Relaxed structures: Ge2SnSSe2

The S and Se atoms of Ge2SnSSe2 were arranged in different patterns on the sites that they share. All patterns used one cell of 12 atoms with 6 of these sites, and the atoms and the lattice relaxed.

Ge2SnSSe2 (C2), relaxed in r2SCAN (our DFT code):
{"group": "C2", "cell": {"a": 6.942, "b": 13.01, "c": 3.893, "beta": 124.08}, "sites": [["Ge", "2b", 0, 0.651, 0.5], ["Ge", "2b", 0, 0.9906, 0.5], ["S", "2a", 0, 0.1713, 0], ["Se", "2a", 0, 0.5203, 0], ["Se", "2a", 0, 0.8568, 0], ["Sn", "2b", 0, 0.31, 0.5]]}

Ge2SnSSe2 (C2), relaxed in PBEsol (our DFT code) (doubtful: it relaxed to a cell whose proportions differ from the given one's by over 8%):
{"group": "C2", "cell": {"a": 6.889, "b": 12.176, "c": 3.939, "beta": 124.84}, "sites": [["Ge", "2a", 0, 0.6593, 0], ["Ge", "2a", 0, 0.9973, 0], ["S", "2b", 0, 0.1637, 0.5], ["Se", "2b", 0, 0.5151, 0.5], ["Se", "2b", 0, 0.8475, 0.5], ["Sn", "2a", 0, 0.3171, 0]]}

Ge2SnSSe2 (C2), relaxed in LDA (CP2K):
{"group": "C2", "cell": {"a": 6.832, "b": 12.123, "c": 3.9, "beta": 124.78}, "sites": [["Ge", "2a", 0, 0.6583, 0], ["Ge", "2a", 0, 0.9958, 0], ["S", "2b", 0, 0.1654, 0.5], ["Se", "2b", 0, 0.5156, 0.5], ["Se", "2b", 0, 0.8483, 0.5], ["Sn", "2a", 0, 0.3166, 0]]}

Ge2SnSSe2 (C2), C2 order with 56% unlike pairs, unstable to distortion according to a learned potential, relaxed in PBEsol (our DFT code) (doubtful: it relaxed to a cell whose proportions differ from the given one's by over 8%):
{"group": "C2", "cell": {"a": 6.863, "b": 12.227, "c": 6.886, "beta": 110.16}, "sites": [["Ge", "4c", 0.244, 0.9108, 0.2583], ["Ge", "4c", 0.2468, 0.2407, 0.2419], ["S", "2a", 0, 0.1035, 0], ["S", "2b", 0, 0.9125, 0.5], ["Se", "2a", 0, 0.4133, 0], ["Se", "2a", 0, 0.7629, 0], ["Se", "2b", 0, 0.2695, 0.5], ["Se", "2b", 0, 0.5922, 0.5], ["Sn", "4c", 0.2384, 0.0716, 0.748]]}

Ge2SnSSe2 (C2), C2 order with 56% unlike pairs, unstable to distortion according to a learned potential, relaxed in LDA (CP2K):
{"group": "C2", "cell": {"a": 6.807, "b": 12.169, "c": 6.827, "beta": 110.29}, "sites": [["Ge", "4c", 0.2442, 0.9096, 0.2567], ["Ge", "4c", 0.2468, 0.2396, 0.2428], ["S", "2a", 0, 0.104, 0], ["S", "2b", 0, 0.9144, 0.5], ["Se", "2a", 0, 0.4146, 0], ["Se", "2a", 0, 0.7637, 0], ["Se", "2b", 0, 0.2696, 0.5], ["Se", "2b", 0, 0.5935, 0.5], ["Sn", "4c", 0.2391, 0.0708, 0.748]]}

Ge2SnSSe2 (C2), C2 order with 50% unlike pairs, unstable to distortion according to a learned potential, relaxed in r2SCAN (our DFT code):
{"group": "C2", "cell": {"a": 6.935, "b": 13.097, "c": 6.926, "beta": 111.84}, "sites": [["Ge", "4c", 0.2412, 0.3961, 0.7416], ["Ge", "4c", 0.2426, 0.7355, 0.7404], ["S", "2b", 0, 0.2743, 0.5], ["S", "2b", 0, 0.6143, 0.5], ["Se", "2a", 0, 0.1021, 0], ["Se", "2a", 0, 0.4239, 0], ["Se", "2a", 0, 0.767, 0], ["Se", "2b", 0, 0.9157, 0.5], ["Sn", "4c", 0.2468, 0.0698, 0.7456]]}

Ge2SnSSe2 (C2), C2 order with 50% unlike pairs, unstable to distortion according to a learned potential, relaxed in PBEsol (our DFT code) (doubtful: it relaxed to a cell whose proportions differ from the given one's by over 8%):
{"group": "C2", "cell": {"a": 6.883, "b": 12.161, "c": 6.878, "beta": 110.12}, "sites": [["Ge", "4c", 0.2411, 0.4082, 0.7433], ["Ge", "4c", 0.2479, 0.7393, 0.7396], ["S", "2b", 0, 0.2686, 0.5], ["S", "2b", 0, 0.5982, 0.5], ["Se", "2a", 0, 0.0904, 0], ["Se", "2a", 0, 0.4137, 0], ["Se", "2a", 0, 0.7661, 0], ["Se", "2b", 0, 0.9104, 0.5], ["Sn", "4c", 0.2487, 0.5789, 0.2555]]}

Ge2SnSSe2 (C2), C2 order with 50% unlike pairs, unstable to distortion according to a learned potential, relaxed in LDA (CP2K) (doubtful: it relaxed to a cell whose proportions differ from the given one's by over 8%):
{"group": "C2", "cell": {"a": 6.827, "b": 12.115, "c": 6.82, "beta": 110.26}, "sites": [["Ge", "4c", 0.2411, 0.4066, 0.7429], ["Ge", "4c", 0.2474, 0.7382, 0.7403], ["S", "2b", 0, 0.2695, 0.5], ["S", "2b", 0, 0.5999, 0.5], ["Se", "2a", 0, 0.0923, 0], ["Se", "2a", 0, 0.4155, 0], ["Se", "2a", 0, 0.7663, 0], ["Se", "2b", 0, 0.9123, 0.5], ["Sn", "4c", 0.2488, 0.5773, 0.255]]}
